Computed properties of TiAu2Ga (P4/mmm)

This crystal was derived from TiAu2Al (P4/mmm) by replacing Al by Ga.

Structure relaxed by r2SCAN in our DFT code. Also run on that structure: PBEsol+SOC (VASP). Relaxed separately: PBEsol (our DFT code) and the machine-learned potential SevenNet-l3i5.

Computing times, on virtual CPUs of a shared AMD EPYC server
Method | k-points | One run
r2SCAN (our DFT code) | 13×13×6 | 67 s on 1 CPU
PBEsol (our DFT code) | 13×13×6 | 27 s on 1 CPU
PBEsol+SOC (VASP) | 13×13×6 | not given
r2SCAN-L (VASP) | 13×13×6 | not given
r2SCAN (our DFT code, second run) | 13×13×6 | 38 s on 1 CPU
SevenNet-l3i5 | n/a | under 1 s on 1 CPU
PBEsol+DMFT (w2dynamics) | 16×16×6 | not given
One run is the wall time to compute the 4-atom cell from scratch, at fixed geometry with those k-points, plus any analysis of its bands, orbitals and charges, which differs between methods. DMFT's k-points and times are for primitive cells, which can have fewer atoms, and one run covers its bands and all the iterations of its loop.

r2SCAN tends to overstate a metal's moments. The Fermi velocity is from interpolated bands, which at times puts it 10 to 20% too low. The density of states is a broadened average over interpolated bands, and can be 20% or more from the value at the Fermi level itself. Bulk TiAu2Ga was computed with parallel spins. At its relaxed geometry under PBEsol, one antiparallel start ends within 15 meV per magnetic atom, so the true order is left open. That test may not hold for r2SCAN, which finds much larger moments.

data_TiAu2Ga
_symmetry_space_group_name_H-M 'P4/mmm'
_symmetry_Int_Tables_number 123
_cell_length_a 3.065
_cell_length_b 3.065
_cell_length_c 7.198
_cell_angle_alpha 90
_cell_angle_beta 90
_cell_angle_gamma 90
loop_
_atom_site_label
_atom_site_fract_x
_atom_site_fract_y
_atom_site_fract_z
Ga1 0.5 0.5 0
Ti1 0.5 0.5 0.5
Au1 0 0 0.2489

At 0 K, r2SCAN finds no imaginary vibration at the zone centre, though PBEsol finds almost no stiffness against one strain.

Property | r2SCAN | PBEsol | PBEsol+SOC | SevenNet-l3i5
Formation energy (eV/atom) | −0.302 | −0.316 | n/a | −0.347
Spin moment per atom (μB) | 0.25 | 0.19 | 0.21 | n/a
Volume per atom (Å³) | 16.91 | 16.54 | n/a | 17.38
Density of states at E_F (states/eV per atom) | 0.52 | 0.69 | 0.69 | n/a
Highest phonon at Γ (cm⁻¹) | 222 | 230 | n/a | 255
Mean Fermi velocity (10⁵ m/s) | 5.8 | 4.7 | n/a | n/a

It has no band gap in r2SCAN. All-electron LDA (VWN) in the program FLEUR disagrees on the density of states at E_F, giving 0.94 states/eV per atom. Dynamical mean-field theory (PBEsol+DMFT in w2dynamics; U = 3.7 eV and J = 0.57 eV on Ti d) describes the paramagnet at 600 K. Such results depend on U and J. The paramagnet is a Fermi liquid. It has a mass enhancement of 1.4 and no large unscreened d moment.